Relaxed structures: SrPd3Au2

In SrPd3Au2, every Au atom was replaced by Li or Cu. Each began in the structure of SrPd3Au2, and the atoms and the lattice relaxed within its symmetry.

SrPd3Au2 (P6/mmm), relaxed in PBEsol (VASP):
{"group": "P6/mmm", "cell": {"a": 5.457, "c": 4.443}, "sites": [["Au", "2c", "1/3", "2/3", 0], ["Pd", "3g", 0, 0.5, 0.5], ["Sr", "1a", 0, 0, 0]]}

SrPd3Au2 (P6/mmm), relaxed in SCAN (GPAW):
{"group": "P6/mmm", "cell": {"a": 5.509, "c": 4.46}, "sites": [["Au", "2c", "1/3", "2/3", 0], ["Pd", "3g", 0, 0.5, 0.5], ["Sr", "1a", 0, 0, 0]]}

SrPd3Li2 (P6/mmm), relaxed in PBEsol (VASP):
{"group": "P6/mmm", "cell": {"a": 5.465, "c": 3.989}, "sites": [["Li", "2c", "1/3", "2/3", 0], ["Pd", "3g", 0, 0.5, 0.5], ["Sr", "1a", 0, 0, 0]]}

SrPd3Li2 (P6/mmm), relaxed in SCAN (GPAW):
{"group": "P6/mmm", "cell": {"a": 5.494, "c": 4.002}, "sites": [["Li", "2c", "1/3", "2/3", 0], ["Pd", "3g", 0, 0.5, 0.5], ["Sr", "1a", 0, 0, 0]]}

SrPd3Cu2 (P6/mmm), relaxed in PBEsol (VASP):
{"group": "P6/mmm", "cell": {"a": 5.386, "c": 4.069}, "sites": [["Cu", "2c", "1/3", "2/3", 0], ["Pd", "3g", 0, 0.5, 0.5], ["Sr", "1a", 0, 0, 0]]}

SrPd3Cu2 (P6/mmm), relaxed in SCAN (GPAW):
{"group": "P6/mmm", "cell": {"a": 5.432, "c": 4.063}, "sites": [["Cu", "2c", "1/3", "2/3", 0], ["Pd", "3g", 0, 0.5, 0.5], ["Sr", "1a", 0, 0, 0]]}

SrPd3Cu2 (P6/mmm), held on the lattice of SrPd3Au2, relaxed in r2SCAN (VASP):
{"group": "P6/mmm", "cell": {"a": 5.523, "c": 4.48}, "sites": [["Cu", "2c", "1/3", "2/3", 0], ["Pd", "3g", 0, 0.5, 0.5], ["Sr", "1a", 0, 0, 0]]}

SrPd3Cu2 (P6/mmm), held on the lattice of SrPd3Au2, relaxed in PBEsol (VASP):
{"group": "P6/mmm", "cell": {"a": 5.457, "c": 4.443}, "sites": [["Cu", "2c", "1/3", "2/3", 0], ["Pd", "3g", 0, 0.5, 0.5], ["Sr", "1a", 0, 0, 0]]}

SrPd3Cu2 (P6/mmm), held on the lattice of SrPd3Au2, relaxed in SCAN (GPAW):
{"group": "P6/mmm", "cell": {"a": 5.509, "c": 4.46}, "sites": [["Cu", "2c", "1/3", "2/3", 0], ["Pd", "3g", 0, 0.5, 0.5], ["Sr", "1a", 0, 0, 0]]}
